Monoclinic LaY3PSbBi2 from first principles

LaY3PSbBi2 was built from La4PSbBi2 (P2/m) by replacing 75% of the La by Y in an ordered pattern.

Our DFT code relaxed the cell in r2SCAN, with our DFT code's soft PAW datasets, plane waves to 500 eV, Gaussian smearing of 0.1 eV. That geometry also served for optB88-vdW (VASP). A copy was also relaxed with PBEsol (our DFT code) and the machine-learned potential PET-MAD-S 1.6.

Computing times, on virtual CPUs of a shared AMD EPYC server
Method | k-points | One run
r2SCAN (our DFT code) | 6×9×6 | 3.3 min on 1 CPU
PBEsol (our DFT code) | 6×9×6 | 2 min on 1 CPU
optB88-vdW (VASP) | 6×9×6 | not given
r2SCAN+D3(BJ) (our DFT code) | 6×9×6 | 2.1 min on 2 CPUs
HSE06 (our DFT code) | 5×7×5 | 78 s on 6 CPUs
PET-MAD-S 1.6 | n/a | under 1 s on 1 CPU
One run is the wall time to compute the 8-atom cell from scratch, at fixed geometry with those k-points, plus any analysis of its bands, orbitals and charges, which differs between methods.

The formation energy's elemental references include orthorhombic P. The density of states is a broadened average over interpolated bands, and can be 20% or more from the value at the Fermi level itself. The k-mesh alone can make changes of about 3% in the density of states, so its trend here is hardly resolved.

Property | r2SCAN | PBEsol | PET-MAD-S 1.6 | optB88-vdW
Formation energy (eV/atom) | −1.369 | −1.167 | −1.377 | n/a
Volume per atom (Å³) | 30.13 | 28.85 | 30.11 | n/a
Bulk modulus (GPa) | n/a | n/a | 55 | n/a
Density of states within 0.4 eV of E_F (states/eV per atom) | 0.15 | 0.23 | n/a | 0.20

It has no band gap in r2SCAN, and the states at the Fermi level are mainly Y d and Bi p. It has none in HSE06 either.

At 0 K, r2SCAN finds no imaginary vibration at the zone centre. Its r2SCAN energy of mixing from La4PSbBi2 and Y4PSbBi2 in the P2/m structure is +6 meV/atom.

The crystal is monoclinic, Pm (No. 6), with a = 7.631 Å, b = 4.375 Å, c = 7.660 Å, β = 109.5°. Its sites are P 1a (0.492, 0, 0.493); Sb 1b (0.004, 1/2, 0.495); Y 1a (0.255, 0, 0.734), 1a (0.742, 0, 0.261), 1b (0.268, 1/2, 0.272); La 1b (0.734, 1/2, 0.732); Bi 1a (0.010, 0, 0.010), 1b (0.494, 1/2, 0.004).